Cubic Lu3PtNi3Cd8 from first principles

The starting structure is that of Ca3Pt4Cd8 (Fm-3m), with the Pt on one of its sites replaced by Ni, and Ca replaced by Lu.

Method
VASP relaxed the atoms and the lattice in PBE, with PBE PAW potentials (Ni_pv, Cd, Lu_3, Pt), a 520 eV cutoff, Gaussian smearing of 0.1 eV and 4×4×4 k-points along the computed cell's own vectors. The spins are collinear and spin–orbit coupling is left out, so no moment has an orbital part. An atom's moment is the part within a sphere round it, so the atoms' moments needn't add up to the cell's.

Computing times, on virtual CPUs of a shared Intel Xeon server
Method | k-points | Work | Runs | Total CPU time
PBE (VASP) | 4×4×4 | 1 cell of 30 atoms, relaxed | 4 | 11 h
A total includes any relaxation, mostly from another method's geometry, and further runs for band edges, spin states, other properties or references, whose cells and meshes can differ.

The PBE formation energy is against the pure elements, each relaxed by the same method, and has no fitted corrections. In a test on known compounds, such values lay typically 0.05 eV per atom from measured enthalpies, and over 0.18 in one case of ten. It doesn't show whether the crystal is stable against other compounds.

Structure
The crystal is cubic, Fm-3m (No. 225), with a = 13.284 Å. These and the sites are of the conventional cell, and the computed one has 30 atoms.

Element | Site | Position | Spin moment in PBE (μB)
Ni | 24d | 0, 1/4, 1/4 | 0.00
Cd | 32f | 0.1213, 0.1213, 0.3787 | 0.00
Cd | 32f | 0.1626, 0.1626, 0.1626 | 0.00
Lu | 24e | 0, 0, 0.2098 | 0.00
Pt | 4b | 0, 0, 1/2 | 0.00
Pt | 4a | 0, 0, 0 | 0.00

Results
Property | Method and value
Net spin moment of the 30-atom cell | PBE gives 0.00 μB
Formation energy | PBE gives −0.269 eV/atom
Volume | PBE gives 19.53 Å³ per atom

In PBE the state given has no atom with a moment of 0.1 μB or more, and no gap or one of under 0.1 eV. Its spins started with sizes of 1.5 μB on Ni. The crystal was first relaxed from a start with parallel spins, and two other patterns of signs were then tried at that geometry. Both ended with much the same moments as the first. An order that wasn't tried may lie lower. The relaxation kept the symmetry of the atoms and their starting spins. Any distortions of under 0.02 Å were then averaged out.